Orthorhombic MoNi2 from first principles

This crystal was built from MoPd2 (Cmcm) by replacing Pd by Ni.

The geometry is from r2SCAN (our DFT code, 500 eV cutoff) under symmetry constraints. Values from PBEsol (our DFT code) follow a separate relaxation.

Computing times, on virtual CPUs of a shared AMD EPYC server
Method | k-points | One run
r2SCAN (our DFT code) | 9×9×9 | 54 s on 1 CPU
PBEsol (our DFT code) | 9×9×9 | 34 s on 1 CPU
SCAN (VASP) | 9×9×9 | not given
HSE06 (our DFT code) | 7×7×7 | 44 s on 4 CPUs
HISS (our DFT code) | 7×7×7 | 45 s on 4 CPUs
One run is the wall time to compute the 6-atom cell from scratch, at fixed geometry with those k-points, plus any analysis of its bands, orbitals and charges, which differs between methods.

The properties listed below are for a state with no moment on Ni. The plasma energy is the unscreened one, from the bands' slopes on the Fermi surface, which was sampled on a fine grid of its own, and not on the k-mesh. It is not the plasmon's energy, which is shifted by transitions between bands. Among metals that have been measured, Drude fits to optical data mostly come within 10% of such values for simple and noble metals. They are up to about 40% lower for transition metals and their compounds, and lower still for strongly correlated ones. The mean over directions is a root mean square. The resistivity is only the part that phonons cause in a perfect, ordered crystal, by the Boltzmann equation with harmonic phonons and no thermal expansion. In tests, half of 74 compounds measured 1.1 to 2 times r2SCAN's value, or 1.2 to 2.1 times PBEsol's, in part from their defects. A quarter measured more, carbides often several times as much, and a few about a third less than was computed. The mean over directions is the inverse of the mean conductivity, and is near a polycrystal's value.

data_MoNi2
_symmetry_space_group_name_H-M 'Cmcm'
_symmetry_Int_Tables_number 63
_cell_length_a 7.68
_cell_length_b 4.484
_cell_length_c 4.186
_cell_angle_alpha 90
_cell_angle_beta 90
_cell_angle_gamma 90
loop_
_atom_site_label
_atom_site_fract_x
_atom_site_fract_y
_atom_site_fract_z
Mo1 0 0.1902 0.25
Ni1 0.3278 0.1694 0.25

At 0 K, r2SCAN finds no imaginary vibration in a supercell of 162 atoms.

Formation energy (eV/atom): r2SCAN gives −0.047, PBEsol gives −0.113
Volume per atom (Å³): r2SCAN gives 12.01, PBEsol gives 11.88
Resistivity from phonons at 300 K (mean over directions), in μΩ cm: r2SCAN gives 16.8, PBEsol gives 15.8
Drude plasma energy (mean over directions), in eV: r2SCAN gives 3.69, PBEsol gives 3.68

It has no band gap in r2SCAN, and the states at the Fermi level are mainly Ni d and Mo d. It has none in HSE06 or HISS either. The force field EAM has no result, as it relaxes the crystal to another structure.